Relaxed structures: TaRu3

In TaRu3, every Ru atom was replaced by Rh, Ir or Pt. Each began in the structure of TaRu3, and the atoms and the lattice relaxed within its symmetry.

TaRu3 (Pm-3m), relaxed in WC (Quantum ESPRESSO):
{"group": "Pm-3m", "cell": {"a": 3.862}, "sites": [["Ru", "3c", 0, 0.5, 0.5], ["Ta", "1a", 0, 0, 0]]}

TaRu3 (Pm-3m), relaxed in TM (VASP):
{"group": "Pm-3m", "cell": {"a": 3.872}, "sites": [["Ru", "3c", 0, 0.5, 0.5], ["Ta", "1a", 0, 0, 0]]}

TaRu3 (Pm-3m), relaxed in BLYP (SIESTA):
{"group": "Pm-3m", "cell": {"a": 3.953}, "sites": [["Ru", "3c", 0, 0.5, 0.5], ["Ta", "1a", 0, 0, 0]]}

TaRh3 (Pm-3m), relaxed in BLYP (SIESTA):
{"group": "Pm-3m", "cell": {"a": 3.951}, "sites": [["Rh", "3c", 0, 0.5, 0.5], ["Ta", "1a", 0, 0, 0]]}

TaIr3 (Pm-3m), relaxed in WC (Quantum ESPRESSO):
{"group": "Pm-3m", "cell": {"a": 3.892}, "sites": [["Ir", "3c", 0, 0.5, 0.5], ["Ta", "1a", 0, 0, 0]]}

TaIr3 (Pm-3m), relaxed in BLYP (SIESTA):
{"group": "Pm-3m", "cell": {"a": 3.976}, "sites": [["Ir", "3c", 0, 0.5, 0.5], ["Ta", "1a", 0, 0, 0]]}

TaPt3 (Pm-3m), relaxed in r2SCAN+SOC (our DFT code):
{"group": "Pm-3m", "cell": {"a": 3.969}, "sites": [["Pt", "3c", 0, 0.5, 0.5], ["Ta", "1a", 0, 0, 0]]}

TaPt3 (Pm-3m), relaxed in BLYP (SIESTA):
{"group": "Pm-3m", "cell": {"a": 4.059}, "sites": [["Pt", "3c", 0, 0.5, 0.5], ["Ta", "1a", 0, 0, 0]]}

TaPt3 (Pm-3m), held on the lattice of TaRu3, relaxed in r2SCAN (our DFT code):
{"group": "Pm-3m", "cell": {"a": 3.872}, "sites": [["Pt", "3c", 0, 0.5, 0.5], ["Ta", "1a", 0, 0, 0]]}

TaPt3 (Pm-3m), held on the lattice of TaRu3, relaxed in PBEsol (our DFT code):
{"group": "Pm-3m", "cell": {"a": 3.854}, "sites": [["Pt", "3c", 0, 0.5, 0.5], ["Ta", "1a", 0, 0, 0]]}

TaPt3 (Pm-3m), held on the lattice of TaRu3, relaxed in WC (Quantum ESPRESSO):
{"group": "Pm-3m", "cell": {"a": 3.862}, "sites": [["Pt", "3c", 0, 0.5, 0.5], ["Ta", "1a", 0, 0, 0]]}

TaPt3 (Pm-3m), held on the lattice of TaRu3, relaxed in TM (VASP):
{"group": "Pm-3m", "cell": {"a": 3.872}, "sites": [["Pt", "3c", 0, 0.5, 0.5], ["Ta", "1a", 0, 0, 0]]}

TaPt3 (Pm-3m), held on the lattice of TaRu3, relaxed in r2SCAN+SOC (our DFT code):
{"group": "Pm-3m", "cell": {"a": 3.872}, "sites": [["Pt", "3c", 0, 0.5, 0.5], ["Ta", "1a", 0, 0, 0]]}

TaPt3 (Pm-3m), held on the lattice of TaRu3, relaxed in BLYP (SIESTA):
{"group": "Pm-3m", "cell": {"a": 3.953}, "sites": [["Pt", "3c", 0, 0.5, 0.5], ["Ta", "1a", 0, 0, 0]]}
